Computed properties of Au4N3Cl3 (C2)

Au4N3Cl3 was derived from Au4N3F3 (C2; itself made from Au2O3 by substitution) by replacing F by Cl.

The geometry is from PBE (420 eV cutoff) under symmetry constraints. Values from the machine-learned potential PET-MAD-S 1.6 and r2SCAN follow a separate relaxation.

Computing times, on virtual CPUs of a shared Intel Xeon (Granite Rapids) server
Method | k-points | One run
PBE | 9×9×5 | 3.7 min on 2 CPUs
r2SCAN | 9×9×5 | 1.7 min on 4 CPUs
PET-MAD-S 1.6 | n/a | under 1 s on 1 CPU
One run is the wall time to compute the 10-atom cell from scratch, at fixed geometry with those k-points, plus any analysis of its bands, orbitals and charges, which differs between methods.

Property | PBE | PET-MAD-S 1.6 | r2SCAN
Band gap (eV) | 0.06 | n/a | 0.17
Formation energy (eV/atom) | 0.794 | 0.734 | 0.758
Volume per atom (Å³) | 19.59 | 18.01 | 18.61
Highest phonon at Γ (cm⁻¹) | 576 | 646 | n/a

At 0 K, PBE finds it unstable, with imaginary vibration at the zone centre (down to 145i cm⁻¹). In PBE it is unstable against its elements.

The crystal is monoclinic (C2). Its primitive cell in extended XYZ format, in Å:
10
Lattice="5.7654 -2.5696 0.4219 5.7654 2.5696 0.4219 -5.2552 0 6.2286" pbc="T T T"
N 5.765 -0.155 0.422
N 5.936 -1.588 2.776
N 0.339 -1.588 4.297
Cl 3.138 1.721 3.536
Cl 2.808 -0.851 1.417
Cl 3.467 -0.851 5.656
Au -0.886 -1.423 5.907
Au 7.161 -1.423 1.165
Au 5.027 0.161 3.125
Au 1.249 0.161 3.947